Relaxed structures: Zn2GeHfO6

Biaxial strain was applied to Zn2GeHfO6 in the (0001) plane. Positive strain is tensile. Indices refer to the conventional cell of the ordered crystal (R3). The atoms and the rest of the lattice relaxed, so that the only stress is the imposed one.

Zn2GeHfO6 (R3), -0.8% biaxial strain in the (0001) plane, relaxed in PBEsol (Quantum ESPRESSO):
{"group": "R3", "cell": {"a": 5.132, "c": 13.881}, "sites": [["Ge", "3a", 0, 0, 0.1515], ["Hf", "3a", 0, 0, 0.854], ["O", "9b", 0.0027, 0.6326, 0.4193], ["O", "9b", 0.0056, 0.2924, 0.2446], ["Zn", "3a", 0, 0, 0.365], ["Zn", "3a", 0, 0, 0.6378]]}

Zn2GeHfO6 (R3), +0.8% biaxial strain in the (0001) plane, relaxed in PBEsol (Quantum ESPRESSO):
{"group": "R3", "cell": {"a": 5.215, "c": 13.685}, "sites": [["Ge", "3a", 0, 0, 0.8484], ["Hf", "3a", 0, 0, 0.1458], ["O", "9b", 0.0369, 0.7013, 0.9137], ["O", "9b", 0.0458, 0.3758, 0.4218], ["Zn", "3a", 0, 0, 0.3659], ["Zn", "3a", 0, 0, 0.6334]]}

Zn2GeHfO6 (R3), +1.6% biaxial strain in the (0001) plane, relaxed in PBEsol (Quantum ESPRESSO):
{"group": "R3", "cell": {"a": 5.256, "c": 13.59}, "sites": [["Ge", "3a", 0, 0, 0.1517], ["Hf", "3a", 0, 0, 0.8542], ["O", "9b", 0.002, 0.6319, 0.4198], ["O", "9b", 0.0023, 0.2903, 0.245], ["Zn", "3a", 0, 0, 0.3674], ["Zn", "3a", 0, 0, 0.6322]]}

Zn2GeHfO6 (R3), +1.6% biaxial strain in the (0001) plane, other dimensions held, relaxed in PBEsol (Quantum ESPRESSO):
{"group": "R3", "cell": {"a": 5.256, "c": 13.782}, "sites": [["Ge", "3a", 0, 0, 0.1522], ["Hf", "3a", 0, 0, 0.8528], ["O", "9b", 0.0011, 0.29, 0.245], ["O", "9b", 0.0014, 0.6323, 0.4207], ["Zn", "3a", 0, 0, 0.3664], ["Zn", "3a", 0, 0, 0.6316]]}
